PbIn2Te4 (I422)

PbIn2Te4 was derived from BaIn2Te4 (I422) by replacing Ba by Pb.

The geometry is from HSE06 (VASP, 520 eV cutoff) under symmetry constraints. Single-point runs followed with SCAN (VASP). Values from r2SCAN (VASP) and the machine-learned potential PET-OMat-S follow a separate relaxation.

Computing times, on virtual CPUs of a shared AMD EPYC server
Method | k-points | One run
HSE06 (VASP) | 3×3×3 | 6.9 min on 12 CPUs
r2SCAN (VASP) | 5×5×5 | 2.9 min on 2 CPUs
SCAN (VASP) | 5×5×5 | 16 min on 1 CPU
DSH (VASP) | 3×3×3 | 4 min on 8 CPUs
PET-OMat-S | n/a | under 1 s on 1 CPU
One run is the wall time to compute the 7-atom cell from scratch, at fixed geometry with those k-points, plus any analysis of its bands, orbitals and charges, which differs between methods. One run of DSH (VASP) leaves out the run for its permittivity. Semilocal runs correct the energies, forces and stresses of HSE06 (VASP) for a coarse k-mesh, and a single run's time leaves them out.

A machine-learned potential finds that this structure, once disturbed, distorts and gains at least 22 meV per atom. Spin-orbit coupling is left out of the properties listed below, though the crystal holds Pb and Te. The HSE06 k-mesh is coarse, which can put its gap about 0.05 eV off.

The crystal is tetragonal (I422). Its primitive cell in fractional coordinates:
a, b, c = 6.842, 6.842, 6.842 Å; α, β, γ = 105.63°, 105.63°, 117.45°
In 0.5 0 0.5
In 0 0.5 0.5
Te 0.0637 0.5637 0.1273
Te 0.5637 0.4363 0.5
Te 0.4363 0.9363 0.8727
Te 0.9363 0.0637 0.5
Pb 0 0 0

In has 4 Te at 2.81 Å.

Property | HSE06 | r2SCAN | PET-OMat-S | SCAN
Band gap (eV) | 1.18 | 0.98 | n/a | 0.81
Formation energy (eV/atom) | −0.391 | −0.413 | −0.299 | n/a
Volume per atom (Å³) | 34.71 | 35.24 | 35.72 | n/a
Harmonic-mean electron mass (m_e) | 0.157 | 0.168 | n/a | 0.153
Harmonic-mean hole mass (m_e) | 0.51 | 0.56 | n/a | 0.55

In HSE06 the gap is indirect.

At 0 K, PET-OMat-S finds it unstable, with imaginary vibration at the zone centre (down to 51i cm⁻¹).